Relaxed structures: Lu2O2S

In Lu2O2S, every Lu atom was replaced by Y, La or Gd. Each began in the structure of Lu2O2S, and the atoms and the lattice relaxed within its symmetry.

Lu2O2S (P-3m1), relaxed in PBE+D3(BJ) (SIESTA):
{"group": "P-3m1", "cell": {"a": 3.704, "c": 6.463}, "sites": [["Lu", "2d", "1/3", "2/3", 0.2804], ["O", "2d", "1/3", "2/3", 0.6305], ["S", "1a", 0, 0, 0]]}

Gd2O2S (P-3m1), held on the lattice of Lu2O2S, spin-polarized, relaxed in PBEsol (VASP):
{"group": "P-3m1", "cell": {"a": 3.684, "c": 6.436}, "sites": [["Gd", "2d", "1/3", "2/3", 0.2763], ["O", "2d", "1/3", "2/3", 0.63], ["S", "1a", 0, 0, 0]]}
